Ca3Ga4Al2 (C2/m)

The starting structure is a calculated one from the Alexandria database (agm003339572).

How was it computed?
r2SCAN: meta-GGA DFT (our DFT code), gave the structure
PBEsol: plane-wave DFT (our DFT code), relaxed for itself
SevenNet-0: machine-learned potential, relaxed for itself

Computing times, on virtual CPUs of a shared AMD EPYC server
Method | k-points | One run
r2SCAN (our DFT code) | 8×8×4 | 84 s on 1 CPU
r2SCAN (VASP) | 8×8×4 | not given
PBEsol (our DFT code) | 8×8×4 | 58 s on 1 CPU
r2SCAN+SOC (our DFT code) | 8×8×4 | 1.7 min on 2 CPUs
OFR2 (VASP) | 8×8×4 | not given
HSE06 (our DFT code) | 8×8×4 | 56 s on 8 CPUs
HSEsol (our DFT code) | 8×8×4 | 47 s on 8 CPUs
SevenNet-0 | n/a | under 1 s on 1 CPU
One run is the wall time to compute the 9-atom cell from scratch, at fixed geometry with those k-points, plus any analysis of its bands, orbitals and charges, which differs between methods.

The density of states is a broadened average over interpolated bands, and can be 20% or more from the value at the Fermi level itself.

What does the calculation predict?
Property | r2SCAN | PBEsol | SevenNet-0
Formation energy (eV/atom) | −0.502 | −0.456 | −0.463
Volume per atom (Å³) | 22.10 | 21.47 | 22.40
Bulk modulus (GPa) | n/a | 51 | 46
Density of states at E_F (states/eV per atom) | 0.34 | 0.38 | n/a
Shear modulus (GPa) | n/a | 36 | 15
Debye temperature from elasticity (K) | n/a | 362 | 236
Highest phonon at Γ (cm⁻¹) | n/a | 313 | 242

It has no band gap in r2SCAN. It has none in HSE06 or HSEsol either.

What is known of its stability?
At 0 K, PBEsol finds no imaginary vibration at the zone centre.

Where are the atoms?
The crystal is monoclinic (C2/m). Its primitive cell in POSCAR format:
Ca3Ga4Al2
1.0
5.483 -2.1947 0.0551
5.483 2.1947 0.0551
-2.6274 0 8.2365
Al Ca Ga
2 3 4
Direct
0.3321 0.3321 0.6718
0.6679 0.6679 0.3282
0 0 0
0.3696 0.3696 0.3125
0.6304 0.6304 0.6875
0.0937 0.0937 0.4287
0.9063 0.9063 0.5713
0.2772 0.2772 0.9428
0.7228 0.7228 0.0572